Monoclinic TaNb2Sb3 from first principles

This crystal was derived from TaNb2P3 (Cm; itself made from NbP by substitution) by replacing P by Sb.

Method
Structure relaxed by PBE in a DFT program. Relaxed separately: the machine-learned potential PET-OMat-S+D3(BJ) and r2SCAN.

Computing times, on virtual CPUs of a shared Intel Xeon (Granite Rapids) server
Method | k-points | One run
PBE | 7×7×2 | 4.3 min on 1 CPU
r2SCAN | 7×7×2 | 2.4 min on 1 CPU
PET-OMat-S+D3(BJ) | n/a | under 1 s on 1 CPU
One run is the wall time to compute the 12-atom cell from scratch, at fixed geometry with those k-points, plus any analysis of its bands, orbitals and charges, which differs between methods.

Structure
The crystal is monoclinic, Cm (No. 8), with a = 12.823 Å, b = 3.724 Å, c = 11.274 Å, β = 107.1°. Its sites are Sb 2a (0.0808, 0, 0.0268), 2a (0.8312, 0, 0.1101), 2a (0.0815, 0, 0.3606), 2a (0.8311, 0, 0.4437), 2a (0.0811, 0, 0.6936), 2a (0.8309, 0, 0.7776); Nb 2a (0.5022, 0, 0.1678), 2a (0.5019, 0, 0.5003), 2a (0.5018, 0, 0.8334), 2a (0.2509, 0, 0.9171); Ta 2a (0.2511, 0, 0.2499), 2a (0.2513, 0, 0.5843).

Properties
Formation energy (eV/atom): PBE gives −0.091, PET-OMat-S+D3(BJ) gives −0.118, r2SCAN gives −0.149
Volume per atom (Å³): PBE gives 21.44, PET-OMat-S+D3(BJ) gives 20.79, r2SCAN gives 21.22
Bulk modulus (GPa): PBE gives 130, PET-OMat-S+D3(BJ) gives 141
Highest TO phonon at Γ (cm⁻¹): PBE gives 230, PET-OMat-S+D3(BJ) gives 250

It has no band gap in PBE. The hybrid PBE0+D3(BJ) in a DFT program has no result, as its electronic state failed the program's own checks.

Stability
At 0 K, PBE finds no imaginary vibration at the zone centre.